Relaxed structures: Zn2GeS4

Films of Zn2GeS4 with (101) faces were cut to different thicknesses. Each has the bulk's composition, and bare surfaces. Indices refer to the conventional cell of the ordered crystal (I-42m). The in-plane lattice was held at the bulk's, and all atoms relaxed.

Zn2GeS4 (I-42m), relaxed in LDA (Quantum ESPRESSO):
{"group": "I-42m", "cell": {"a": 5.292, "c": 9.892}, "sites": [["Ge", "2b", 0, 0, 0.5], ["S", "8i", 0.2461, 0.2461, 0.8842], ["Zn", "4d", 0, 0.5, 0.25]]}

The (101) surface of Zn2GeS4 (I-42m), 4.7 Å film, relaxed in LDA (Quantum ESPRESSO):
7
Lattice="5.2927 0 0 -2.6464 5.6089 0 0 0 16.4572" pbc="T T F"
S 3.931 1.761 6.462
S -1.17 5.215 7.381
Zn -0.181 3.199 7.64
Ge 2.78 1.244 8.229
Zn 2.465 4.899 8.817
S 1.476 2.882 9.076
S 3.931 0.728 9.995

The (101) surface of Zn2GeS4 (I-42m), 9.3 Å film, relaxed in LDA (Quantum ESPRESSO):
14
Lattice="5.2927 0 0 -2.6464 5.6089 0 0 0 21.1199" pbc="T T F"
S 3.927 1.655 6.415
Zn -0.235 3.212 7.501
S -1.317 5.184 7.518
Ge 2.724 1.193 8.147
S 1.422 2.851 8.918
Zn 2.702 4.699 9.375
S 4.01 0.838 9.939
S -1.283 4.14 11.181
Zn 2.702 0.278 11.745
S 1.422 2.127 12.202
Ge 2.724 3.784 12.973
Zn -0.235 1.766 13.619
S 1.329 5.403 13.602
S -1.366 3.322 14.705

The (101) surface of Zn2GeS4 (I-42m), 14.0 Å film, relaxed in LDA (Quantum ESPRESSO):
21
Lattice="5.2927 0 0 -2.6464 5.6089 0 0 0 25.7825" pbc="T T F"
S 3.909 1.649 6.4
Zn -0.25 3.19 7.507
S -1.334 5.163 7.512
Ge 2.708 1.176 8.13
S 1.409 2.827 8.922
Zn 2.687 4.68 9.373
S 3.993 0.826 9.919
S -1.271 4.107 11.162
Zn 2.676 0.303 11.718
S 1.336 2.085 12.257
Ge 2.676 3.733 12.891
S 1.336 5.381 13.526
Zn 0.029 1.554 14.064
S -1.271 3.359 14.62
S 1.347 1.031 15.863
Zn 2.687 2.786 16.41
S 1.409 4.639 16.86
Ge 0.062 0.681 17.653
S 3.959 2.303 18.271
Zn -0.25 4.276 18.276
S 1.262 0.208 19.383
